Crystal record: Ca2ScIn3O8 (Cm)

Ca2ScIn3O8 was modelled from CaSc2O4 (Cmcm) by replacing 75% of the Sc by In in an ordered pattern.

Structure relaxed by HSE06 in our DFT code. Relaxed separately: r2SCAN (our DFT code) and the machine-learned potential SevenNet-0.

Computing times, on virtual CPUs of a shared AMD EPYC server
Method | k-points | One run
HSE06 (our DFT code) | 9×9×3 | 3 min on 6 CPUs
r2SCAN (our DFT code) | 9×9×3 | 3.8 min on 1 CPU
r2SCAN+rVV10 (our DFT code) | 9×9×3 | 1.8 min on 1 CPU
PBE0-1/3 (our DFT code) | 5×5×2 | 2.5 min on 2 CPUs
G0W0@r2SCAN (VASP) | 4×4×1 | not given
evGW@r2SCAN (VASP) | 4×4×1 | not given
SevenNet-0 | n/a | under 1 s on 1 CPU
One run is the wall time to compute the 14-atom cell from scratch, at fixed geometry with those k-points, plus any analysis of its bands, orbitals and charges, which differs between methods. Semilocal runs correct the energies, forces and stresses of PBE0-1/3 (our DFT code) for a coarse k-mesh, and a single run's time leaves them out.

The crystal is monoclinic (Cm). Its primitive cell in fractional coordinates:
a, b, c = 5.472, 5.472, 10.459 Å; α, β, γ = 89.97°, 90.03°, 146.28°
O 0.9984 0.0016 0.9943
O 0.9985 0.0015 0.5002
O 0.5435 0.4565 0.2483
O 0.453 0.547 0.7536
O 0.7254 0.2746 0.6129
O 0.2717 0.7283 0.3888
O 0.2734 0.7266 0.1101
O 0.7375 0.2625 0.8892
Ca 0.8867 0.1133 0.25
Ca 0.1107 0.8893 0.752
In 0.6355 0.3645 0.0713
In 0.3648 0.6352 0.5744
In 0.6327 0.3673 0.4273
Sc 0.3684 0.6316 0.9277

Property | Method and value
Band gap (eV) | HSE06 gives 3.98, r2SCAN gives 3.05
Formation energy (eV/atom) | HSE06 gives −2.391, r2SCAN gives −2.600, SevenNet-0 gives −2.361
Volume per atom (Å³) | HSE06 gives 12.42, r2SCAN gives 12.45, SevenNet-0 gives 12.88
Harmonic-mean electron mass (m_e) | r2SCAN gives 0.366

In HSE06 the gap is indirect. evGW@r2SCAN tends to overestimate gaps. The self-consistent evGW@r2SCAN in the program VASP gives a band gap of 4.62 eV. PBE0-1/3 typically makes a semiconductor's gap 1.1 eV too wide. The hybrid PBE0-1/3 in our DFT code disagrees on the band gap, giving 5.58 eV.

Its HSE06 energy of mixing from CaSc2O4 and CaIn2O4 in the Cmcm structure is +8 meV/atom.